Crystal record: CsNiCrF6 (Imma)

The starting structure is Materials Project mp-1229022.

VASP relaxed the atoms and the lattice in PBE+U, with PBE PAW potentials (F, Cr_pv, Ni_pv, Cs_sv), a 520 eV cutoff, Gaussian smearing of 0.05 eV, U = 3.7 eV on Cr d, U = 6.2 eV on Ni d and 4×4×4 k-points along the computed cell's own vectors. r2SCAN was run once at that geometry, with no U, from the same starting spins. Its potential for Cr has the 3p shell in the core. The spins are collinear and spin–orbit coupling is left out, so no moment has an orbital part. An atom's moment is the part within a sphere round it, so the atoms' moments needn't add up to the cell's. In a test, such moments on V to Ni lay typically 0.2 to 0.4 μB from measured ordered moments. In a test, a search of spin orders like the one below ended with antiparallel spins for three in four known antiferromagnets, and with parallel ones for seven in eight ferromagnets.

Computing times, on virtual CPUs of a shared Intel Xeon server
Method | k-points | Work | Runs | Total CPU time
PBE+U (VASP) | 4×4×4 | 1 cell of 18 atoms, relaxed | 6 | 4.7 h
r2SCAN (VASP) | 4×4×4 | 1 cell of 18 atoms, fixed geometry | 1 | 2.4 h
A total includes any relaxation, mostly from another method's geometry, and further runs for band edges, spin states, other properties or references, whose cells and meshes can differ.

The PBE+U formation energy is against the pure elements, each relaxed by the same method but with no U on Cr or Ni. It includes the fitted corrections of Wang et al. (2021) that the Materials Project uses: −0.462 eV for each F, −1.999 eV for each Cr and −2.541 eV for each Ni. In a test on known compounds, such values lay typically 0.05 eV per atom from measured enthalpies, and over 0.18 in one case of ten. It doesn't show whether the crystal is stable against other compounds.

The crystal is orthorhombic (Imma). Its 18-atom cell in JSON:
{"lattice_angstrom": [[-3.6882, 3.7092, 5.2459], [3.6882, -3.7092, 5.2459], [3.6882, 3.7092, -5.2459]], "species": ["F", "F", "F", "F", "F", "F", "F", "F", "F", "F", "F", "F", "Cr", "Cr", "Ni", "Ni", "Cs", "Cs"], "fractional": [[0.8129, 0.5629, 0.25], [0.428, 0.178, 0.25], [0.8272, 0.1881, 0.261], [0.4271, 0.5662, 0.239], [0.8272, 0.5662, 0.6391], [0.4271, 0.1881, 0.8609], [0.1871, 0.4371, 0.75], [0.572, 0.822, 0.75], [0.1728, 0.8119, 0.739], [0.5729, 0.4338, 0.761], [0.1728, 0.4338, 0.3609], [0.5729, 0.8119, 0.1391], [0.5, 0.5, 0.0], [0.0, 0.5, 0.5], [0.5, 0.5, 0.5], [0.5, 0.0, 0.0], [0.8668, 0.1168, 0.75], [0.1332, 0.8832, 0.25]]}

Spin moments in μB, in the same order of atoms:
PBE+U: 0.00 0.00 −0.02 0.02 0.02 −0.02 0.00 0.00 −0.02 0.02 0.02 −0.02 2.90 −2.90 1.84 −1.84 0.00 0.00
r2SCAN: 0.00 0.00 −0.04 0.04 0.02 −0.02 0.00 0.00 −0.04 0.04 0.02 −0.02 2.86 −2.86 1.76 −1.76 0.00 0.00

Property | Method and value
Net spin moment of the 18-atom cell | PBE+U gives 0.00 μB, r2SCAN gives 0.00 μB
Formation energy | PBE+U gives −2.888 eV/atom
Volume | PBE+U gives 15.95 Å³ per atom

In PBE+U the state given has antiparallel spins that cancel, and a gap at the computed k-points. Its spins started with sizes of 4 μB on Cr and 3 μB on Ni. The crystal was first relaxed from a start with parallel spins, and two other patterns of signs were then tried at that geometry. The lower lay 2 meV per atom of Cr or Ni below the first state, so it was relaxed in its turn and is the one given. The first had parallel spins, with a net moment of 10.00 μB for this cell. So small a difference leaves the true order open. The relaxation kept the symmetry of the atoms and their starting spins. Any distortions of under 0.02 Å were then averaged out.